Crystal record: Rb2SrCaP2 (P-4m2)

Rb2SrCaP2 was derived from Rb2SrCaAs2 (P-4m2) by replacing As by P.

Method
VASP relaxed the cell in r2SCAN, with PBE PAW potentials (P, Ca_sv, Rb_sv, Sr_sv), a 450 eV cutoff, Gaussian smearing of 0.02 eV. A copy was also relaxed with the hybrid HSE06 (VASP) and PBEsol (VASP).

Computing times, on virtual CPUs of a shared Intel Xeon server
Method | k-points | One run
r2SCAN (VASP) | 5×5×3 | not given
r2SCAN (GPAW) | 5×5×3 | 90 s on 2 CPUs
PBEsol (VASP) | 5×5×3 | not given
SCAN (VASP) | 5×5×3 | not given
DD-r2SCANH (VASP) | 3×3×2 | not given
HSE06 (VASP) | 3×3×2 | not given
One run is the wall time to compute the 6-atom cell from scratch, at fixed geometry with those k-points, plus any analysis of its bands, orbitals and charges, which differs between methods. One run of DD-r2SCANH (VASP) leaves out the run for its permittivity. Semilocal runs correct the energies, forces and stresses of HSE06 (VASP) for a coarse k-mesh, and a single run's time leaves them out.

The formation energy's elemental references include orthorhombic P. The HSE06 k-mesh is coarse, which can put its gap about 0.05 eV off.

Structure
The crystal is tetragonal (P-4m2). Its primitive cell in JSON:
{"lattice_angstrom": [[5.2075, 0.0, 0.0], [0.0, 5.2075, 0.0], [0.0, 0.0, 7.7887]], "species": ["Ca", "P", "P", "Rb", "Rb", "Sr"], "fractional": [[0.5, 0.5, 0.0], [0.0, 0.5, 0.8152], [0.5, 0.0, 0.1848], [0.0, 0.5, 0.3798], [0.5, 0.0, 0.6202], [0.0, 0.0, 0.0]]}

Properties
Band gap (eV): r2SCAN gives 1.74, HSE06 gives 1.97, PBEsol gives 1.29
Formation energy (eV/atom): r2SCAN gives −0.906, HSE06 gives −0.795, PBEsol gives −0.738
Volume per atom (Å³): r2SCAN gives 35.20, HSE06 gives 35.22, PBEsol gives 34.04
Bulk modulus (GPa): r2SCAN gives 23, PBEsol gives 23

In r2SCAN the gap is indirect; the valence edge is mainly P p; the conduction edge is mainly P s and Rb s. The hybrid DD-r2SCANH in the program VASP disagrees on the band gap, giving 2.53 eV.

Stability
At 0 K, PBEsol finds no imaginary vibration at the zone centre, though the machine-learned potential PET-OMat-S finds a vibration that is very soft or unstable.